Relaxed structures: Zr4AlC2Sb

Films of Zr4AlC2Sb with (11-20) faces were cut to different thicknesses. Each has the bulk's composition, and bare surfaces. Indices refer to the conventional cell of the ordered crystal (P-6m2). The in-plane lattice was held at the bulk's, and all atoms relaxed.

The (11-20) surface of Zr4AlC2Sb (P-6m2), 5.0 Å film, relaxed in r2SCAN:
24
Lattice="14.333 0 0 0 5.8475 0 0 0 16.3375" pbc="T T F"
Sb 7.166 1.417 6.083
Zr 4.713 3.026 6.478
Zr 9.62 3.026 6.478
Zr 2.472 0.842 6.58
Zr 11.861 0.842 6.58
C 3.681 4.905 6.666
C 10.652 4.905 6.666
Al 0 2.497 6.829
Zr 5.039 0.009 8.169
Zr 9.294 0.009 8.169
Al 0 0.051 8.169
C 3.684 1.941 8.169
C 10.649 1.941 8.169
Sb 7.166 3.724 8.169
Zr 2.324 3.941 8.169
Zr 12.009 3.941 8.169
Al 0 2.497 9.509
C 3.681 4.905 9.672
C 10.652 4.905 9.672
Zr 2.472 0.842 9.758
Zr 11.861 0.842 9.758
Zr 4.713 3.026 9.86
Zr 9.62 3.026 9.86
Sb 7.166 1.417 10.255

The (11-20) surface of Zr4AlC2Sb (P-6m2), 5.0 Å film, relaxed in PBEsol:
24
Lattice="14.2805 0 0 0 5.7808 0 0 0 16.3375" pbc="T T F"
Sb 7.14 1.348 6.156
Zr 4.715 2.98 6.508
Zr 9.565 2.98 6.508
Zr 2.459 0.842 6.603
Zr 11.822 0.842 6.603
C 3.67 4.851 6.666
C 10.61 4.851 6.666
Al 0 2.51 6.834
Al 0 0.008 8.169
Zr 5.019 0.029 8.169
Zr 9.261 0.029 8.169
C 3.662 1.924 8.169
C 10.619 1.924 8.169
Sb 7.14 3.692 8.169
Zr 2.341 3.896 8.169
Zr 11.939 3.896 8.169
Al 0 2.51 9.504
Zr 2.459 0.842 9.734
Zr 11.822 0.842 9.734
C 3.67 4.851 9.671
C 10.61 4.851 9.671
Zr 4.715 2.98 9.83
Zr 9.565 2.98 9.83
Sb 7.14 1.348 10.181

The (11-20) surface of Zr4AlC2Sb (P-6m2), 6.7 Å film, relaxed in r2SCAN:
32
Lattice="14.333 0 0 0 5.8475 0 0 0 18.0063" pbc="T T F"
Sb 7.166 1.392 6.101
Zr 4.702 3.059 6.438
Zr 9.631 3.059 6.438
Zr 2.428 0.846 6.551
Zr 11.905 0.846 6.551
C 3.615 4.908 6.679
C 10.718 4.908 6.679
Al 0 2.41 7.315
Sb 7.166 3.835 7.899
Al 0 5.692 7.991
Zr 4.982 0.048 8.102
Zr 9.351 0.048 8.102
C 3.717 1.987 8.09
C 10.616 1.987 8.09
Zr 2.37 3.929 8.251
Zr 11.963 3.929 8.251
Zr 2.37 1.005 9.755
Zr 11.963 1.005 9.755
Zr 4.982 2.972 9.904
Zr 9.351 2.972 9.904
C 3.717 4.91 9.917
C 10.616 4.91 9.917
Al 0 2.768 10.015
Sb 7.166 0.912 10.107
Al 0 5.334 10.692
C 3.615 1.984 11.328
C 10.718 1.984 11.328
Zr 2.428 3.77 11.455
Zr 11.905 3.77 11.455
Zr 4.702 0.136 11.569
Zr 9.631 0.136 11.569
Sb 7.166 4.316 11.906

The (11-20) surface of Zr4AlC2Sb (P-6m2), 6.7 Å film, relaxed in PBEsol:
32
Lattice="14.2805 0 0 0 5.7808 0 0 0 18.0063" pbc="T T F"
Sb 7.14 1.323 6.197
Zr 4.712 3.022 6.488
Zr 9.568 3.022 6.488
Zr 2.43 0.853 6.574
Zr 11.85 0.853 6.574
C 3.591 4.85 6.681
C 10.69 4.85 6.681
Al 0 2.403 7.331
Sb 7.14 3.811 7.939
Al 0 5.609 7.967
Zr 4.95 0.048 8.123
Zr 9.331 0.048 8.123
C 3.685 1.968 8.107
C 10.595 1.968 8.107
Zr 2.371 3.884 8.26
Zr 11.909 3.884 8.26
Zr 2.371 0.993 9.746
Zr 11.909 0.993 9.746
Zr 4.95 2.938 9.883
Zr 9.331 2.938 9.883
C 3.685 4.858 9.9
C 10.595 4.858 9.9
Al 0 2.719 10.039
Sb 7.14 0.92 10.067
Al 0 5.294 10.675
C 3.591 1.959 11.325
C 10.69 1.959 11.325
Zr 2.43 3.743 11.432
Zr 11.85 3.743 11.432
Zr 4.712 0.131 11.519
Zr 9.568 0.131 11.519
Sb 7.14 4.213 11.809

The (11-20) surface of Zr4AlC2Sb (P-6m2), 8.3 Å film, relaxed in r2SCAN:
40
Lattice="14.333 0 0 0 5.8475 0 0 0 19.6751" pbc="T T F"
Sb 7.166 1.505 5.927
Zr 4.672 3.039 6.392
Zr 9.661 3.039 6.392
Zr 2.389 0.832 6.62
Zr 11.944 0.832 6.62
C 3.617 4.906 6.652
C 10.716 4.906 6.652
Al 0 2.315 7.39
Sb 7.166 3.842 7.825
Zr 4.985 0.023 8.077
Zr 9.348 0.023 8.077
C 3.718 1.959 8.09
C 10.615 1.959 8.09
Zr 2.398 3.915 8.222
Zr 11.935 3.915 8.222
Al 0 5.689 8.383
Sb 7.166 0.926 9.838
Zr 2.394 1.022 9.838
Zr 11.939 1.022 9.838
Zr 4.946 2.92 9.838
Zr 9.387 2.92 9.838
Al 0 3.179 9.838
C 3.759 4.908 9.838
C 10.574 4.908 9.838
Al 0 5.689 11.292
Zr 2.398 3.915 11.453
Zr 11.935 3.915 11.453
Zr 4.985 0.023 11.598
Zr 9.348 0.023 11.598
C 3.718 1.959 11.585
C 10.615 1.959 11.585
Sb 7.166 3.842 11.85
Al 0 2.315 12.285
C 3.617 4.906 13.023
C 10.716 4.906 13.023
Zr 2.389 0.832 13.055
Zr 11.944 0.832 13.055
Zr 4.672 3.039 13.283
Zr 9.661 3.039 13.283
Sb 7.166 1.505 13.748

The (11-20) surface of Zr4AlC2Sb (P-6m2), 8.3 Å film, relaxed in PBEsol:
40
Lattice="14.2805 0 0 0 5.7808 0 0 0 19.6751" pbc="T T F"
Sb 7.14 1.399 6.047
Zr 4.69 2.988 6.458
Zr 9.591 2.988 6.458
Zr 2.392 0.829 6.645
Zr 11.888 0.829 6.645
C 3.61 4.847 6.669
C 10.67 4.847 6.669
Al 0 2.341 7.357
Sb 7.14 3.805 7.884
Zr 4.966 0.031 8.097
Zr 9.315 0.031 8.097
C 3.682 1.94 8.117
C 10.598 1.94 8.117
Zr 2.397 3.874 8.229
Zr 11.884 3.874 8.229
Al 0 5.638 8.362
Sb 7.14 0.934 9.838
Zr 2.399 1.006 9.838
Zr 11.881 1.006 9.838
Zr 4.918 2.899 9.838
Zr 9.363 2.899 9.838
Al 0 3.117 9.838
C 3.723 4.859 9.838
C 10.558 4.859 9.838
Al 0 5.638 11.313
Zr 2.397 3.874 11.446
Zr 11.884 3.874 11.446
Zr 4.966 0.031 11.578
Zr 9.315 0.031 11.578
C 3.682 1.94 11.558
C 10.598 1.94 11.558
Sb 7.14 3.805 11.791
Al 0 2.341 12.318
Zr 2.392 0.829 13.03
Zr 11.888 0.829 13.03
C 3.61 4.847 13.006
C 10.67 4.847 13.006
Zr 4.69 2.988 13.217
Zr 9.591 2.988 13.217
Sb 7.14 1.399 13.628
